Relaxed structures: VGeSb

Films of VGeSb with (100) faces were cut to different thicknesses. Each has the bulk's composition, and bare surfaces. Indices refer to the conventional cell of the ordered crystal (P4/nmm). The in-plane lattice was held at the bulk's, and all atoms relaxed.

VGeSb (P4/nmm), relaxed in PBEsol:
{"group": "P4/nmm", "origin": 2, "cell": {"a": 3.607, "c": 7.804}, "sites": [["Ge", "2a", 0.25, 0.75, 0], ["Sb", "2c", 0.25, 0.25, 0.3817], ["V", "2c", 0.25, 0.25, 0.756]]}

The (100) surface of VGeSb (P4/nmm), 3.6 Å film, spin-polarized, relaxed in PBEsol:
6
Lattice="3.6068 0 0 0 7.8041 0 0 0 14.8034" pbc="T T F"
Sb 0 3.18 6.455
Ge 1.803 7.742 6.487
V 0 5.928 6.724
V 1.803 1.876 8.08
Ge 0 0.062 8.316
Sb 1.803 4.625 8.349

The (100) surface of VGeSb (P4/nmm), 5.4 Å film, spin-polarized, relaxed in PBEsol:
9
Lattice="3.6068 0 0 0 7.8041 0 0 0 16.6068" pbc="T T F"
Ge 1.803 7.744 6.423
Sb 0 2.999 6.462
V 0 5.914 6.68
Ge 0 0.077 8.303
V 1.803 1.941 8.303
Sb 1.803 4.761 8.303
V 0 5.914 9.927
Sb 0 2.999 10.145
Ge 1.803 7.744 10.184

The (100) surface of VGeSb (P4/nmm), 7.2 Å film, spin-polarized, relaxed in PBEsol:
12
Lattice="3.6068 0 0 0 7.8041 0 0 0 18.4102" pbc="T T F"
Ge 1.803 0.008 6.426
Sb 0 3.04 6.469
V 0 5.949 6.66
Ge 0 0.061 8.266
V 1.803 1.948 8.282
Sb 1.803 4.79 8.26
V 0 5.856 10.128
Ge 1.803 7.743 10.144
Sb 0 3.014 10.15
V 1.803 1.855 11.75
Sb 1.803 4.764 11.941
Ge 0 7.796 11.984

The (100) surface of VGeSb (P4/nmm), 9.0 Å film, spin-polarized, relaxed in PBEsol:
15
Lattice="3.6068 0 0 0 7.8041 0 0 0 20.2136" pbc="T T F"
Ge 1.803 7.748 6.398
Sb 0 3.029 6.479
V 0 5.918 6.684
Ge 0 0.039 8.253
V 1.803 1.929 8.293
Sb 1.803 4.775 8.287
Sb 0 2.96 10.107
V 0 5.895 10.107
Ge 1.803 7.776 10.107
V 1.803 1.929 11.92
Sb 1.803 4.775 11.927
Ge 0 0.039 11.96
V 0 5.918 13.53
Sb 0 3.029 13.735
Ge 1.803 7.748 13.816
